Relaxed structures: Nb5MoC3N3

One point defect at a time was put into Nb5MoC3N3: N vacancy (site 1 of 3); C-on-N antisite (site 1 of 3). The perfect cell has 48 atoms. Its lattice was held, and the atoms relaxed.

A neutral N vacancy (site 1 of 3) in Nb5MoC3N3 (P3m1), 48-atom cell, relaxed in r2SCAN:
{"group": "P3m1", "cell": {"a": 6.003, "c": 16.526}, "sites": [["C", "1a", 0, 0, 0.1642], ["C", "1a", 0, 0, 0.5035], ["C", "1a", 0, 0, 0.8356], ["C", "3d", 0.0011, 0.5005, 0.8331], ["C", "3d", 0.5, 0.0001, 0.5037], ["C", "3d", 0.5005, 0.001, 0.1664], ["Mo", "1c", "2/3", "1/3", 0.5827], ["Mo", "3d", 0.1667, 0.3334, 0.5823], ["N", "1a", 0, 0, 0.3334], ["N", "1a", 0, 0, 0.6634], ["N", "3d", 0.5, 0, 0.6634], ["N", "3d", 0.5001, 0.0001, 0.9998], ["N", "3d", 0.5001, 0.0001, 0.3335], ["Nb", "1b", "1/3", "2/3", 0.0839], ["Nb", "1b", "1/3", "2/3", 0.417], ["Nb", "1b", "1/3", "2/3", 0.7522], ["Nb", "1c", "2/3", "1/3", 0.2485], ["Nb", "1c", "2/3", "1/3", 0.9155], ["Nb", "3d", 0.1663, 0.3326, 0.2476], ["Nb", "3d", 0.1679, 0.3357, 0.9153], ["Nb", "3d", 0.3316, 0.1658, 0.7534], ["Nb", "3d", 0.3341, 0.167, 0.4171], ["Nb", "3d", 0.3354, 0.1677, 0.0846]]}

A neutral N vacancy (site 1 of 3) in Nb5MoC3N3 (P3m1), 48-atom cell, relaxed in PBEsol:
{"group": "P3m1", "cell": {"a": 5.976, "c": 16.35}, "sites": [["C", "1a", 0, 0, 0.1641], ["C", "1a", 0, 0, 0.5035], ["C", "1a", 0, 0, 0.8357], ["C", "3d", 0.0012, 0.5006, 0.8329], ["C", "3d", 0.5, 0.0001, 0.5037], ["C", "3d", 0.5006, 0.0013, 0.1664], ["Mo", "1c", "2/3", "1/3", 0.5828], ["Mo", "3d", 0.1667, 0.3334, 0.5825], ["N", "1a", 0, 0, 0.3336], ["N", "1a", 0, 0, 0.6635], ["N", "3d", 0.5, 0, 0.3337], ["N", "3d", 0.5001, 0.0001, 0.6635], ["N", "3d", 0.5001, 0.0002, 0.9998], ["Nb", "1b", "1/3", "2/3", 0.0836], ["Nb", "1b", "1/3", "2/3", 0.4169], ["Nb", "1b", "1/3", "2/3", 0.7516], ["Nb", "1c", "2/3", "1/3", 0.2489], ["Nb", "1c", "2/3", "1/3", 0.9156], ["Nb", "3d", 0.1663, 0.3327, 0.248], ["Nb", "3d", 0.168, 0.336, 0.9154], ["Nb", "3d", 0.3317, 0.1659, 0.753], ["Nb", "3d", 0.3339, 0.167, 0.417], ["Nb", "3d", 0.3355, 0.1677, 0.0843]]}

A neutral C-on-N antisite (site 1 of 3) in Nb5MoC3N3 (P3m1), 48-atom cell, relaxed in r2SCAN:
{"group": "P3m1", "cell": {"a": 6.003, "c": 16.526}, "sites": [["C", "1a", 0, 0, 0.1674], ["C", "1a", 0, 0, 0.5037], ["C", "1a", 0, 0, 0.8321], ["C", "1a", 0, 0, 0.9998], ["C", "3d", 0.0001, 0.5, 0.5037], ["C", "3d", 0.0008, 0.5004, 0.1671], ["C", "3d", 0.5004, 0.0009, 0.8324], ["Mo", "1c", "2/3", "1/3", 0.582], ["Mo", "3d", "1/6", 0.3333, 0.5822], ["N", "1a", 0, 0, 0.3338], ["N", "1a", 0, 0, 0.6631], ["N", "3d", 0, 0.5, 0.3338], ["N", "3d", 0, 0.5, 0.9998], ["N", "3d", 0.5, 0, 0.6631], ["Nb", "1b", "1/3", "2/3", 0.0859], ["Nb", "1b", "1/3", "2/3", 0.4174], ["Nb", "1b", "1/3", "2/3", 0.7528], ["Nb", "1c", "2/3", "1/3", 0.248], ["Nb", "1c", "2/3", "1/3", 0.914], ["Nb", "3d", 0.1663, 0.3327, 0.9155], ["Nb", "3d", 0.1667, 0.3333, 0.2483], ["Nb", "3d", 0.3328, 0.1664, 0.0843], ["Nb", "3d", 0.3334, 0.1667, 0.7525], ["Nb", "3d", 0.3334, 0.1667, 0.4173]]}

A neutral C-on-N antisite (site 1 of 3) in Nb5MoC3N3 (P3m1), 48-atom cell, relaxed in PBEsol:
{"group": "P3m1", "cell": {"a": 5.976, "c": 16.35}, "sites": [["C", "1a", 0, 0, 0.1674], ["C", "1a", 0, 0, 0.5036], ["C", "1a", 0, 0, 0.832], ["C", "1a", 0, 0, 0.9998], ["C", "3d", 0.0001, 0.5001, 0.5036], ["C", "3d", 0.0007, 0.5003, 0.1672], ["C", "3d", 0.5004, 0.0008, 0.8323], ["Mo", "1c", "2/3", "1/3", 0.5822], ["Mo", "3d", 0.1667, 0.3333, 0.5824], ["N", "1a", 0, 0, 0.3341], ["N", "1a", 0, 0, 0.6631], ["N", "3d", 0.0001, 0.5, 0.3341], ["N", "3d", 0.5, 0, 0.9998], ["N", "3d", 0.5001, 0.0002, 0.6631], ["Nb", "1b", "1/3", "2/3", 0.0855], ["Nb", "1b", "1/3", "2/3", 0.4174], ["Nb", "1b", "1/3", "2/3", 0.7521], ["Nb", "1c", "2/3", "1/3", 0.2487], ["Nb", "1c", "2/3", "1/3", 0.9141], ["Nb", "3d", 0.1666, 0.3332, 0.9155], ["Nb", "3d", 0.1667, 0.3333, 0.2488], ["Nb", "3d", 0.3333, 0.1666, 0.752], ["Nb", "3d", 0.3333, 0.1666, 0.0841], ["Nb", "3d", 0.3334, 0.1667, 0.4173]]}
